Relaxed structures: Cd3HgZn4Te8

In Cd3HgZn4Te8, every Te atom was replaced by S or Se. Each began in the structure of Cd3HgZn4Te8, and the atoms and the lattice relaxed within its symmetry.

Cd3HgZn4Te8 (R3m), relaxed in HSE06 (VASP):
{"group": "R3m", "cell": {"a": 4.487, "c": 88.341}, "sites": [["Cd", "3a", 0, 0, 0.1241], ["Cd", "3a", 0, 0, 0.3741], ["Cd", "3a", 0, 0, 0.8742], ["Hg", "3a", 0, 0, 0.2514], ["Te", "3a", 0, 0, 0.0921], ["Te", "3a", 0, 0, 0.2195], ["Te", "3a", 0, 0, 0.342], ["Te", "3a", 0, 0, 0.4695], ["Te", "3a", 0, 0, 0.5967], ["Te", "3a", 0, 0, 0.7195], ["Te", "3a", 0, 0, 0.8421], ["Te", "3a", 0, 0, 0.9693], ["Zn", "3a", 0, 0, 0.4996], ["Zn", "3a", 0, 0, 0.6268], ["Zn", "3a", 0, 0, 0.7496], ["Zn", "3a", 0, 0, 0.9995]]}

Cd3HgZn4Te8 (R3m), relaxed in PBEsol (VASP):
{"group": "R3m", "cell": {"a": 4.437, "c": 87.436}, "sites": [["Cd", "3a", 0, 0, 0.126], ["Cd", "3a", 0, 0, 0.626], ["Cd", "3a", 0, 0, 0.876], ["Hg", "3a", 0, 0, 0.7486], ["Te", "3a", 0, 0, 0.0306], ["Te", "3a", 0, 0, 0.1581], ["Te", "3a", 0, 0, 0.2805], ["Te", "3a", 0, 0, 0.403], ["Te", "3a", 0, 0, 0.5305], ["Te", "3a", 0, 0, 0.658], ["Te", "3a", 0, 0, 0.7805], ["Te", "3a", 0, 0, 0.908], ["Zn", "3a", 0, 0, 0.0005], ["Zn", "3a", 0, 0, 0.2504], ["Zn", "3a", 0, 0, 0.373], ["Zn", "3a", 0, 0, 0.5004]]}

Cd3HgZn4S8 (R3m), relaxed in PBEsol (VASP):
{"group": "R3m", "cell": {"a": 3.946, "c": 78.348}, "sites": [["Cd", "3a", 0, 0, 0.1265], ["Cd", "3a", 0, 0, 0.6262], ["Cd", "3a", 0, 0, 0.8764], ["Hg", "3a", 0, 0, 0.7485], ["S", "3a", 0, 0, 0.0302], ["S", "3a", 0, 0, 0.1586], ["S", "3a", 0, 0, 0.2801], ["S", "3a", 0, 0, 0.4018], ["S", "3a", 0, 0, 0.5303], ["S", "3a", 0, 0, 0.6583], ["S", "3a", 0, 0, 0.7804], ["S", "3a", 0, 0, 0.9084], ["Zn", "3a", 0, 0, 0.0005], ["Zn", "3a", 0, 0, 0.2507], ["Zn", "3a", 0, 0, 0.3723], ["Zn", "3a", 0, 0, 0.5008]]}

Cd3HgZn4S8 (R3m), relaxed in r2SCAN (VASP):
{"group": "R3m", "cell": {"a": 3.971, "c": 78.993}, "sites": [["Cd", "3a", 0, 0, 0.1265], ["Cd", "3a", 0, 0, 0.6262], ["Cd", "3a", 0, 0, 0.8764], ["Hg", "3a", 0, 0, 0.7485], ["S", "3a", 0, 0, 0.0301], ["S", "3a", 0, 0, 0.1586], ["S", "3a", 0, 0, 0.2801], ["S", "3a", 0, 0, 0.4016], ["S", "3a", 0, 0, 0.5302], ["S", "3a", 0, 0, 0.6583], ["S", "3a", 0, 0, 0.7804], ["S", "3a", 0, 0, 0.9085], ["Zn", "3a", 0, 0, 0.0007], ["Zn", "3a", 0, 0, 0.2508], ["Zn", "3a", 0, 0, 0.3723], ["Zn", "3a", 0, 0, 0.5009]]}

Cd3HgZn4Se8 (R3m), relaxed in HSE06 (VASP):
{"group": "R3m", "cell": {"a": 4.181, "c": 82.615}, "sites": [["Cd", "3a", 0, 0, 0.1262], ["Cd", "3a", 0, 0, 0.626], ["Cd", "3a", 0, 0, 0.8761], ["Hg", "3a", 0, 0, 0.7485], ["Se", "3a", 0, 0, 0.0304], ["Se", "3a", 0, 0, 0.1583], ["Se", "3a", 0, 0, 0.2804], ["Se", "3a", 0, 0, 0.4025], ["Se", "3a", 0, 0, 0.5305], ["Se", "3a", 0, 0, 0.6581], ["Se", "3a", 0, 0, 0.7805], ["Se", "3a", 0, 0, 0.9082], ["Zn", "3a", 0, 0, 0.0006], ["Zn", "3a", 0, 0, 0.2506], ["Zn", "3a", 0, 0, 0.3727], ["Zn", "3a", 0, 0, 0.5007]]}

Cd3HgZn4Se8 (R3m), relaxed in PBEsol (VASP):
{"group": "R3m", "cell": {"a": 4.14, "c": 81.904}, "sites": [["Cd", "3a", 0, 0, 0.1264], ["Cd", "3a", 0, 0, 0.6261], ["Cd", "3a", 0, 0, 0.8762], ["Hg", "3a", 0, 0, 0.7485], ["Se", "3a", 0, 0, 0.0303], ["Se", "3a", 0, 0, 0.1585], ["Se", "3a", 0, 0, 0.2803], ["Se", "3a", 0, 0, 0.4022], ["Se", "3a", 0, 0, 0.5304], ["Se", "3a", 0, 0, 0.6581], ["Se", "3a", 0, 0, 0.7805], ["Se", "3a", 0, 0, 0.9083], ["Zn", "3a", 0, 0, 0.0005], ["Zn", "3a", 0, 0, 0.2505], ["Zn", "3a", 0, 0, 0.3725], ["Zn", "3a", 0, 0, 0.5007]]}
